Relaxed structures: SiC

Shear strain was applied to SiC between [11-20] and [0001]. The strain is the decrease of the right angle between them, in hundredths of a radian. Only the atoms relaxed in the strained cells.

SiC (P3m1), +0.75% shear strain between [11-20] and [0001], relaxed in HSE06 (VASP):
10
Lattice="1.5357 0.0058 2.6599 1.5357 0.0058 -2.6599 0.0471 12.5626 0" pbc="T T T"
Si 1.543 2.519 -0.887
C 1.553 4.408 -0.887
Si 1.564 7.548 -0.887
C 1.573 9.433 -0.887
Si 3.07 0.011 0
C 0.007 1.884 0
Si 3.089 5.041 0
C 0.028 6.919 0
Si 1.573 10.058 0.887
C 1.581 11.943 0.887

SiC (P3m1), +0.75% shear strain between [11-20] and [0001], relaxed in PBEsol (VASP):
10
Lattice="1.5401 0.0058 2.6675 1.5401 0.0058 -2.6675 0.0473 12.6001 0" pbc="T T T"
Si 1.548 2.526 -0.889
C 1.558 4.421 -0.889
Si 1.568 7.572 -0.889
C 1.577 9.461 -0.889
Si 3.079 0.011 0
C 0.007 1.889 0
Si 3.098 5.057 0
C 0.028 6.94 0
Si 1.577 10.088 0.889
C 1.586 11.978 0.889

SiC (P3m1), +0.75% shear strain between [11-20] and [0001], relaxed in r2SCAN (VASP):
10
Lattice="1.5387 0.0058 2.665 1.5387 0.0058 -2.665 0.0472 12.59 0" pbc="T T T"
Si 1.546 2.524 -0.888
C 1.556 4.417 -0.888
Si 1.567 7.566 -0.888
C 1.576 9.453 -0.888
Si 3.076 0.011 0
C 0.007 1.887 0
Si 3.095 5.053 0
C 0.028 6.934 0
Si 1.576 10.08 0.888
C 1.584 11.969 0.888

SiC (P3m1), +0.75% shear strain between [11-20] and [0001], relaxed in LDA (SIESTA):
10
Lattice="1.5346 0.0058 2.658 1.5346 0.0058 -2.658 0.0471 12.554 0" pbc="T T T"
Si 1.542 2.517 -0.886
C 1.552 4.404 -0.886
Si 1.562 7.544 -0.886
C 1.572 9.426 -0.886
Si 3.068 0.011 0
C 0.007 1.882 0
Si 3.087 5.038 0
C 0.028 6.914 0
Si 1.572 10.051 0.886
C 1.58 11.935 0.886

SiC (P3m1), +1.5% shear strain between [11-20] and [0001], relaxed in HSE06 (VASP):
10
Lattice="1.5357 0.0115 2.6599 1.5357 0.0115 -2.6599 0.0942 12.5626 0" pbc="T T T"
Si 1.551 2.525 -0.887
C 1.57 4.414 -0.887
Si 1.591 7.554 -0.886
C 1.609 9.438 -0.886
Si 3.069 0.022 0
C 0.014 1.884 0
Si 3.107 5.053 0
C 0.055 6.919 0.001
Si 1.61 10.064 0.887
C 1.627 11.949 0.887

SiC (P3m1), +1.5% shear strain between [11-20] and [0001], relaxed in PBEsol (VASP):
10
Lattice="1.5401 0.0116 2.6675 1.5401 0.0116 -2.6675 0.0945 12.6001 0" pbc="T T T"
Si 1.555 2.532 -0.89
C 1.575 4.426 -0.89
Si 1.596 7.577 -0.889
C 1.614 9.467 -0.889
Si 3.078 0.022 0
C 0.014 1.889 0
Si 3.115 5.068 0
C 0.056 6.94 0.001
Si 1.615 10.094 0.889
C 1.631 11.984 0.889

SiC (P3m1), +1.5% shear strain between [11-20] and [0001], relaxed in r2SCAN (VASP):
10
Lattice="1.5387 0.0115 2.665 1.5387 0.0115 -2.665 0.0944 12.59 0" pbc="T T T"
Si 1.554 2.53 -0.889
C 1.573 4.423 -0.889
Si 1.595 7.571 -0.888
C 1.612 9.459 -0.888
Si 3.075 0.022 0
C 0.014 1.887 0
Si 3.113 5.064 0
C 0.055 6.934 0.001
Si 1.613 10.086 0.888
C 1.63 11.975 0.888

SiC (P3m1), +1.5% shear strain between [11-20] and [0001], relaxed in LDA (SIESTA):
10
Lattice="1.5346 0.0115 2.658 1.5346 0.0115 -2.658 0.0942 12.554 0" pbc="T T T"
Si 1.55 2.523 -0.886
C 1.569 4.41 -0.886
Si 1.59 7.55 -0.886
C 1.608 9.432 -0.886
Si 3.067 0.022 0
C 0.015 1.882 0
Si 3.104 5.05 0
C 0.055 6.914 0.001
Si 1.609 10.057 0.886
C 1.626 11.94 0.886

SiC (P3m1), +2.25% shear strain between [11-20] and [0001], relaxed in HSE06 (VASP):
10
Lattice="1.5357 0.0173 2.6599 1.5357 0.0173 -2.6599 0.1413 12.5626 0" pbc="T T T"
Si 1.559 2.53 -0.888
C 1.588 4.419 -0.887
Si 1.619 7.56 -0.886
C 1.646 9.444 -0.886
Si 3.068 0.034 0
C 0.022 1.884 -0.001
Si 3.124 5.064 0
C 0.083 6.919 0.001
Si 1.647 10.07 0.887
C 1.672 11.954 0.887

SiC (P3m1), +2.25% shear strain between [11-20] and [0001], relaxed in PBEsol (VASP):
10
Lattice="1.5401 0.0173 2.6675 1.5401 0.0173 -2.6675 0.1418 12.6001 0" pbc="T T T"
Si 1.563 2.538 -0.89
C 1.592 4.432 -0.89
Si 1.624 7.583 -0.888
C 1.651 9.472 -0.889
Si 3.076 0.034 0
C 0.021 1.889 -0.001
Si 3.133 5.08 0
C 0.084 6.94 0.001
Si 1.652 10.1 0.889
C 1.677 11.99 0.889

SiC (P3m1), +2.25% shear strain between [11-20] and [0001], relaxed in r2SCAN (VASP):
10
Lattice="1.5387 0.0173 2.665 1.5387 0.0173 -2.665 0.1416 12.59 0" pbc="T T T"
Si 1.562 2.536 -0.889
C 1.591 4.429 -0.889
Si 1.623 7.577 -0.887
C 1.649 9.465 -0.888
Si 3.074 0.034 0
Si 3.131 5.076 0
C 0.083 6.934 0.001
Si 1.651 10.092 0.889
C 1.675 11.98 0.888
C 1.56 1.904 2.664

SiC (P3m1), +2.25% shear strain between [11-20] and [0001], relaxed in LDA (GPAW):
10
Lattice="1.5317 0.0172 2.653 1.5317 0.0172 -2.653 0.141 12.5319 0" pbc="T T T"
Si 1.554 2.524 -0.885
C 1.584 4.408 -0.885
Si 1.615 7.542 -0.883
C 1.642 9.421 -0.884
Si 3.06 0.034 0
C 0.021 1.879 -0.001
Si 3.116 5.053 0
C 0.083 6.902 0.001
Si 1.643 10.045 0.885
C 1.668 11.925 0.884
